Computed properties of LuIn2BN4 (I-4m2)

LuIn2BN4 was derived from YSc2AlN4 (I-4m2; itself made from YSc3N4 by substitution) by replacing Sc by In, then replacing Y by Lu, then replacing Al by B.

Method
The geometry is from PBE (VASP, 520 eV cutoff) under symmetry constraints. Values from the machine-learned potential PET-OMat-S follow a separate relaxation.

Computing times, on virtual CPUs of a shared server
Method | k-points | One run
PBE (VASP) | 11×11×11 | 3.9 min on 2 CPUs
PET-OMat-S | n/a | under 1 s on 1 CPU
One run is the wall time to compute the 8-atom cell from scratch, at fixed geometry with those k-points, plus any analysis of its bands, orbitals and charges, which differs between methods.

A machine-learned potential finds that this structure, once disturbed, distorts and gains at least 469 meV per atom. The density of states is a broadened average over interpolated bands, and can be 20% or more from the value at the Fermi level itself.

Structure
data_LuIn2BN4
_symmetry_space_group_name_H-M 'I-4m2'
_symmetry_Int_Tables_number 119
_cell_length_a 4.828
_cell_length_b 4.828
_cell_length_c 8.469
_cell_angle_alpha 90
_cell_angle_beta 90
_cell_angle_gamma 90
loop_
_atom_site_label
_atom_site_fract_x
_atom_site_fract_y
_atom_site_fract_z
N1 0.5 0 0.075
N2 0 0 0.2548
B1 0.5 0 0.25
In1 0 0 0.5
In2 0 0.5 0.25
Lu1 0 0 0

Properties
Formation energy (eV/atom): PBE gives 0.057, PET-OMat-S gives −0.001
Volume per atom (Å³): PBE gives 12.34, PET-OMat-S gives 12.21
Density of states at E_F (states/eV per atom): PBE gives 0.28

It has no band gap in PBE, and the states at the Fermi level are mainly N p.

Stability
At 0 K, PET-OMat-S finds it unstable, with imaginary vibration at the zone centre (down to 482i cm⁻¹). In PBE it is unstable against its elements.